Relaxed structures: BaAuO2

Films of BaAuO2 with (11-20) faces were cut to different thicknesses. Each has the bulk's composition, and bare surfaces. Indices refer to the conventional cell of the ordered crystal (P63/mmc). The in-plane lattice was held at the bulk's, and all atoms relaxed.

The (11-20) surface of BaAuO2 (P63/mmc), 4.2 Å film, relaxed in r2SCAN:
16
Lattice="12.0345 0 0 0 7.3178 0 0 0 15.0905" pbc="T T F"
O 7.125 1.399 6.53
Au 9.026 1.406 6.539
O 10.927 1.399 6.53
O 1.108 5.918 6.53
Au 3.009 5.911 6.539
O 4.909 5.918 6.53
Ba 0 3.659 6.792
Ba 6.017 3.659 6.792
Ba 0 0 8.299
Ba 6.017 0 8.299
O 1.108 2.26 8.561
Au 3.009 2.253 8.552
O 4.909 2.26 8.561
O 7.125 5.058 8.561
Au 9.026 5.065 8.552
O 10.927 5.058 8.561

The (11-20) surface of BaAuO2 (P63/mmc), 4.2 Å film, relaxed in PBEsol:
16
Lattice="11.9208 0 0 0 7.2442 0 0 0 15.0905" pbc="T T F"
O 7.046 1.393 6.521
Au 8.941 1.401 6.53
O 10.835 1.393 6.521
Au 2.98 5.843 6.53
O 1.086 5.852 6.521
O 4.875 5.852 6.521
Ba 0 3.622 6.823
Ba 5.96 3.622 6.823
Ba 0 0 8.268
Ba 5.96 0 8.268
O 1.086 2.229 8.57
Au 2.98 2.221 8.561
O 4.875 2.229 8.57
O 7.046 5.015 8.57
Au 8.941 5.023 8.561
O 10.835 5.015 8.57

The (11-20) surface of BaAuO2 (P63/mmc), 4.2 Å film, relaxed in r2SCAN+D3(BJ):
16
Lattice="12.0285 0 0 0 7.272 0 0 0 15.0905" pbc="T T F"
O 7.121 1.369 6.542
O 10.922 1.369 6.542
O 1.107 5.903 6.542
O 4.907 5.903 6.542
Au 9.021 1.375 6.552
Au 3.007 5.897 6.552
Ba 0 3.636 6.76
Ba 6.014 3.636 6.76
Ba 0 0 8.331
Ba 6.014 0 8.331
O 1.107 2.267 8.549
Au 3.007 2.261 8.539
O 4.907 2.267 8.549
O 7.121 5.005 8.549
Au 9.021 5.011 8.539
O 10.922 5.005 8.549

The (11-20) surface of BaAuO2 (P63/mmc), 6.3 Å film, relaxed in r2SCAN:
24
Lattice="12.0345 0 0 0 7.3178 0 0 0 17.1811" pbc="T T F"
O 7.142 1.37 6.592
Au 9.026 1.377 6.599
O 10.91 1.37 6.592
Ba 0 3.659 6.626
Ba 6.017 3.659 6.626
O 1.125 5.947 6.592
Au 3.009 5.941 6.599
O 4.893 5.947 6.592
Ba 0 0 8.591
Ba 6.017 0 8.591
O 1.057 2.495 8.591
Au 3.009 2.499 8.591
O 4.96 2.495 8.591
O 7.074 4.823 8.591
Au 9.026 4.818 8.591
O 10.977 4.823 8.591
O 7.142 1.37 10.589
Au 9.026 1.377 10.582
O 10.91 1.37 10.589
Ba 0 3.659 10.555
Ba 6.017 3.659 10.555
O 1.125 5.947 10.589
Au 3.009 5.941 10.582
O 4.893 5.947 10.589

The (11-20) surface of BaAuO2 (P63/mmc), 6.3 Å film, relaxed in PBEsol:
24
Lattice="11.9208 0 0 0 7.2442 0 0 0 17.1811" pbc="T T F"
O 7.062 1.356 6.612
Au 8.941 1.37 6.623
O 10.819 1.356 6.612
Ba 0 3.622 6.646
Ba 5.96 3.622 6.646
O 1.101 5.888 6.612
Au 2.98 5.874 6.623
O 4.859 5.888 6.612
Ba 0 0 8.591
Ba 5.96 0 8.591
O 1.037 2.468 8.591
Au 2.98 2.491 8.591
O 4.923 2.468 8.591
O 6.998 4.776 8.591
Au 8.941 4.754 8.591
O 10.884 4.776 8.591
Ba 0 3.622 10.535
Ba 5.96 3.622 10.535
O 7.062 1.356 10.569
Au 8.941 1.37 10.558
O 10.819 1.356 10.569
O 1.101 5.888 10.569
Au 2.98 5.874 10.558
O 4.859 5.888 10.569

The (11-20) surface of BaAuO2 (P63/mmc), 6.3 Å film, relaxed in r2SCAN+D3(BJ):
24
Lattice="12.0285 0 0 0 7.272 0 0 0 17.1811" pbc="T T F"
O 7.138 1.351 6.59
Au 9.021 1.357 6.6
O 10.905 1.351 6.59
Ba 0 3.636 6.621
Ba 6.014 3.636 6.621
O 1.124 5.921 6.59
Au 3.007 5.915 6.6
O 4.891 5.921 6.59
Ba 0 0 8.591
Ba 6.014 0 8.591
O 1.057 2.485 8.591
Au 3.007 2.486 8.591
O 4.957 2.485 8.591
O 7.071 4.787 8.591
Au 9.021 4.786 8.591
O 10.971 4.787 8.591
O 7.138 1.351 10.592
Au 9.021 1.357 10.581
O 10.905 1.351 10.592
Ba 0 3.636 10.56
Ba 6.014 3.636 10.56
O 1.124 5.921 10.592
Au 3.007 5.915 10.581
O 4.891 5.921 10.592

The (11-20) surface of BaAuO2 (P63/mmc), 8.4 Å film, relaxed in r2SCAN:
32
Lattice="12.0345 0 0 0 7.3178 0 0 0 19.2716" pbc="T T F"
O 7.141 1.388 6.546
O 10.911 1.388 6.546
O 1.123 5.93 6.546
O 4.894 5.93 6.546
Au 9.026 1.394 6.551
Au 3.009 5.924 6.551
Ba 0 3.659 6.662
Ba 6.017 3.659 6.662
Ba 0 0 8.518
Ba 6.017 0 8.518
O 1.079 2.467 8.594
Au 3.009 2.468 8.595
O 4.938 2.467 8.594
Au 9.026 4.85 8.595
O 7.097 4.851 8.594
O 10.955 4.851 8.594
O 7.097 1.192 10.678
Au 9.026 1.191 10.676
O 10.955 1.192 10.678
O 1.079 6.126 10.678
Au 3.009 6.127 10.676
O 4.938 6.126 10.678
Ba 0 3.659 10.753
Ba 6.017 3.659 10.753
Ba 0 0 12.609
Ba 6.017 0 12.609
O 1.123 2.271 12.725
Au 3.009 2.265 12.72
O 4.894 2.271 12.725
O 7.141 5.047 12.725
O 10.911 5.047 12.725
Au 9.026 5.053 12.72

The (11-20) surface of BaAuO2 (P63/mmc), 8.4 Å film, relaxed in PBEsol:
32
Lattice="11.9208 0 0 0 7.2442 0 0 0 19.2716" pbc="T T F"
O 7.061 1.376 6.572
Au 8.941 1.387 6.577
O 10.82 1.376 6.572
O 1.101 5.869 6.572
Au 2.98 5.857 6.577
O 4.86 5.869 6.572
Ba 0 3.622 6.699
Ba 5.96 3.622 6.699
Ba 0 0 8.524
Ba 5.96 0 8.524
O 1.058 2.442 8.613
Au 2.98 2.449 8.612
O 4.902 2.442 8.613
O 7.019 4.802 8.613
Au 8.941 4.795 8.612
O 10.862 4.802 8.613
O 7.019 1.18 10.659
Au 8.941 1.173 10.659
O 10.862 1.18 10.659
Ba 0 3.622 10.748
Ba 5.96 3.622 10.748
O 1.058 6.064 10.659
Au 2.98 6.071 10.659
O 4.902 6.064 10.659
Ba 0 0 12.572
Ba 5.96 0 12.572
O 1.101 2.246 12.7
Au 2.98 2.235 12.694
O 4.86 2.246 12.7
O 7.061 4.998 12.7
Au 8.941 5.009 12.694
O 10.82 4.998 12.7

The (11-20) surface of BaAuO2 (P63/mmc), 8.4 Å film, relaxed in r2SCAN+D3(BJ):
32
Lattice="12.0285 0 0 0 7.272 0 0 0 19.2716" pbc="T T F"
O 7.137 1.367 6.553
Au 9.021 1.372 6.564
O 10.906 1.367 6.553
O 1.123 5.905 6.553
Au 3.007 5.9 6.564
O 4.891 5.905 6.553
Ba 0 3.636 6.653
Ba 6.014 3.636 6.653
Ba 0 0 8.529
Ba 6.014 0 8.529
O 1.079 2.456 8.589
Au 3.007 2.456 8.594
O 4.935 2.456 8.589
O 7.093 4.816 8.589
Au 9.021 4.816 8.594
O 10.949 4.816 8.589
O 7.093 1.18 10.682
Au 9.021 1.18 10.678
O 10.949 1.18 10.682
Ba 0 3.636 10.743
Ba 6.014 3.636 10.743
O 1.079 6.092 10.682
Au 3.007 6.092 10.678
O 4.935 6.092 10.682
Ba 0 0 12.618
Ba 6.014 0 12.618
O 1.123 2.269 12.719
Au 3.007 2.264 12.707
O 4.891 2.269 12.719
O 7.137 5.003 12.719
Au 9.021 5.008 12.707
O 10.906 5.003 12.719

The (11-20) surface of BaAuO2 (P63/mmc), 10.5 Å film, relaxed in r2SCAN:
40
Lattice="12.0345 0 0 0 7.3178 0 0 0 21.3622" pbc="T T F"
O 7.141 1.38 6.558
Au 9.026 1.386 6.565
O 10.911 1.38 6.558
Ba 0 3.659 6.619
Ba 6.017 3.659 6.619
O 1.124 5.938 6.558
Au 3.009 5.932 6.565
O 4.893 5.938 6.558
Ba 0 0 8.541
Ba 6.017 0 8.541
O 1.078 2.46 8.547
Au 3.009 2.458 8.542
O 4.939 2.46 8.547
O 7.096 4.858 8.547
Au 9.026 4.86 8.542
O 10.956 4.858 8.547
O 7.117 1.203 10.681
Au 9.026 1.198 10.681
O 10.935 1.203 10.681
Ba 0 3.659 10.681
Ba 6.017 3.659 10.681
O 1.099 6.115 10.681
Au 3.009 6.12 10.681
O 4.918 6.115 10.681
Ba 0 0 12.822
Ba 6.017 0 12.822
O 1.078 2.46 12.815
Au 3.009 2.458 12.82
O 4.939 2.46 12.815
O 7.096 4.858 12.815
Au 9.026 4.86 12.82
O 10.956 4.858 12.815
Ba 0 3.659 14.743
Ba 6.017 3.659 14.743
O 7.141 1.38 14.804
Au 9.026 1.386 14.797
O 10.911 1.38 14.804
O 1.124 5.938 14.804
Au 3.009 5.932 14.797
O 4.893 5.938 14.804

The (11-20) surface of BaAuO2 (P63/mmc), 10.5 Å film, relaxed in PBEsol:
40
Lattice="11.9208 0 0 0 7.2442 0 0 0 21.3622" pbc="T T F"
O 7.061 1.366 6.598
Au 8.941 1.378 6.607
O 10.82 1.366 6.598
O 1.101 5.878 6.598
Au 2.98 5.866 6.607
O 4.859 5.878 6.598
Ba 0 3.622 6.661
Ba 5.96 3.622 6.661
Ba 0 0 8.561
Ba 5.96 0 8.561
O 1.057 2.434 8.57
Au 2.98 2.439 8.562
O 4.903 2.434 8.57
O 7.018 4.81 8.57
Au 8.941 4.805 8.562
O 10.863 4.81 8.57
O 7.037 1.189 10.681
Au 8.941 1.184 10.681
O 10.844 1.189 10.681
Ba 0 3.622 10.681
Ba 5.96 3.622 10.681
O 1.077 6.056 10.681
Au 2.98 6.06 10.681
O 4.884 6.056 10.681
Ba 0 0 12.802
Ba 5.96 0 12.802
O 1.057 2.434 12.792
Au 2.98 2.439 12.8
O 4.903 2.434 12.792
O 7.018 4.81 12.792
Au 8.941 4.805 12.8
O 10.863 4.81 12.792
Ba 0 3.622 14.701
Ba 5.96 3.622 14.701
O 7.061 1.366 14.764
Au 8.941 1.378 14.755
O 10.82 1.366 14.764
O 1.101 5.878 14.764
Au 2.98 5.866 14.755
O 4.859 5.878 14.764

The (11-20) surface of BaAuO2 (P63/mmc), 10.5 Å film, relaxed in r2SCAN+D3(BJ):
40
Lattice="12.0285 0 0 0 7.272 0 0 0 21.3622" pbc="T T F"
O 7.138 1.361 6.568
Au 9.021 1.366 6.581
O 10.905 1.361 6.568
Ba 0 3.636 6.62
Ba 6.014 3.636 6.62
O 1.123 5.911 6.568
Au 3.007 5.906 6.581
O 4.891 5.911 6.568
Ba 0 0 8.551
Ba 6.014 0 8.551
O 1.078 2.449 8.552
Au 3.007 2.447 8.553
O 4.936 2.449 8.552
O 7.093 4.823 8.552
Au 9.021 4.825 8.553
O 10.95 4.823 8.552
O 7.113 1.194 10.681
Au 9.021 1.19 10.681
O 10.929 1.194 10.681
Ba 0 3.636 10.681
Ba 6.014 3.636 10.681
O 1.099 6.078 10.681
Au 3.007 6.082 10.681
O 4.915 6.078 10.681
Ba 0 0 12.812
Ba 6.014 0 12.812
O 1.078 2.449 12.81
Au 3.007 2.447 12.81
O 4.936 2.449 12.81
O 7.093 4.823 12.81
Au 9.021 4.825 12.81
O 10.95 4.823 12.81
Ba 0 3.636 14.742
Ba 6.014 3.636 14.742
O 7.138 1.361 14.794
Au 9.021 1.366 14.781
O 10.905 1.361 14.794
O 1.123 5.911 14.794
Au 3.007 5.906 14.781
O 4.891 5.911 14.794
